Crystal record: BaPdGa6 (P4/mmm)

The starting structure is a calculated one from the Open Quantum Materials Database.

The geometry is from r2SCAN (VASP, 520 eV cutoff) under symmetry constraints. Values from the machine-learned potential PET-OMAD-S follow a separate relaxation.

Computing times, on virtual CPUs of a shared Intel Xeon server
Method | k-points | One run
r2SCAN (VASP) | 8×8×5 | not given
r2SCAN (GPAW) | 8×8×5 | 3 min on 4 CPUs
MS2 (GPAW) | 8×8×5 | 5.7 min on 2 CPUs
TM (VASP) | 8×8×5 | not given
HSE06 (VASP) | 8×8×4 | not given
PET-OMAD-S | n/a | under 1 s on 1 CPU
One run is the wall time to compute the 8-atom cell from scratch, at fixed geometry with those k-points, plus any analysis of its bands, orbitals and charges, which differs between methods. HSE06 (VASP) takes its exact exchange from every second k-point along each axis.

The density of states is a broadened average over interpolated bands, and can be 20% or more from the value at the Fermi level itself.

The crystal is tetragonal (P4/mmm). Its primitive cell in POSCAR format:
BaPdGa6
1.0
-4.4746 0 0
0 -4.4746 0
0 0 8.0779
Ga Pd Ba
6 1 1
Direct
0.5 0.5 0.1592
0.5 0.5 0.8408
0 0.5 0.335
0 0.5 0.665
0.5 0 0.335
0.5 0 0.665
0 0 0.5
0 0 0

At 0 K, PET-OMAD-S finds no imaginary vibration in a supercell of 32 atoms.

Formation energy (eV/atom): r2SCAN gives −0.504, PET-OMAD-S gives −0.468
Volume per atom (Å³): r2SCAN gives 20.22, PET-OMAD-S gives 19.80
Bulk modulus (GPa): PET-OMAD-S gives 64
Density of states at E_F (states/eV per atom): r2SCAN gives 0.33

It has no band gap in r2SCAN. It has none in HSE06 either. With 11×11×6 k-points in place of 8×8×5, r2SCAN gives a density of states at E_F of 0.29 states/eV per atom.